Ag3Al2GaO6 (C2/m)

Ag3Al2GaO6 was modelled from AgAlO2 (R-3m) by replacing 33.3% of the Al by Ga in an ordered pattern.

We optimised the atoms and lattice with plane-wave r2SCAN in our DFT code, keeping the symmetry. We then ran the hybrid HSE06 (VASP) on the result. For comparison we relaxed it with PBEsol (our DFT code).

Computing times, on virtual CPUs of a shared AMD EPYC server
Method | k-points | One run
r2SCAN (our DFT code) | 6×6×4 | 55 s on 1 CPU
PBEsol (our DFT code) | 6×6×4 | 36 s on 1 CPU
r2SCAN+D3(BJ) (our DFT code) | 6×6×4 | 52 s on 1 CPU
TASK (VASP) | 6×6×4 | not given
ωB97X (VASP) | 3×3×2 | not given
HSE06 (VASP) | 3×3×2 | not given
One run is the wall time to compute the 12-atom cell from scratch, at fixed geometry with those k-points, plus any analysis of its bands, orbitals and charges, which differs between methods.

Monoclinic, C2/m (No. 12), with a = 5.049 Å, b = 8.745 Å, c = 6.382 Å, β = 105.3°
O 4i (0.104, 0, 0.342), 8j (0.119, 0.328, 0.342)
Ga 2d (0, 1/2, 1/2)
Al 4h (0, 0.167, 1/2)
Ag 2a (0, 0, 0), 4g (0, 0.333, 0)

Al has 6 O at 1.92 Å; Ga has 6 O at 1.99 Å.

Property | Method and value
Band gap (eV) | r2SCAN gives 1.65, HSE06 gives 2.61, PBEsol gives 1.26
Formation energy (eV/atom) | r2SCAN gives −1.926, PBEsol gives −1.774
Volume per atom (Å³) | r2SCAN gives 11.32, PBEsol gives 11.27
Mean static permittivity | r2SCAN gives 10.2, PBEsol gives 11.0
Bulk modulus (GPa) | PBEsol gives 166
Harmonic-mean electron mass (m_e) | r2SCAN gives 0.455, PBEsol gives 0.440

In r2SCAN the gap is indirect; the valence edge is mainly Ag d and O p. ωB97X typically makes a semiconductor's gap 4.2 eV too wide. The hybrid ωB97X in the program VASP disagrees on the band gap, giving 7.69 eV. Local-orbital vdW-DF2 in the program SIESTA disagrees on the volume per atom, giving 12.69 Å³.

At 0 K, r2SCAN finds no imaginary vibration at the zone centre. Its r2SCAN energy of mixing from AgAlO2 and AgGaO2 in the R-3m structure is +4 meV/atom.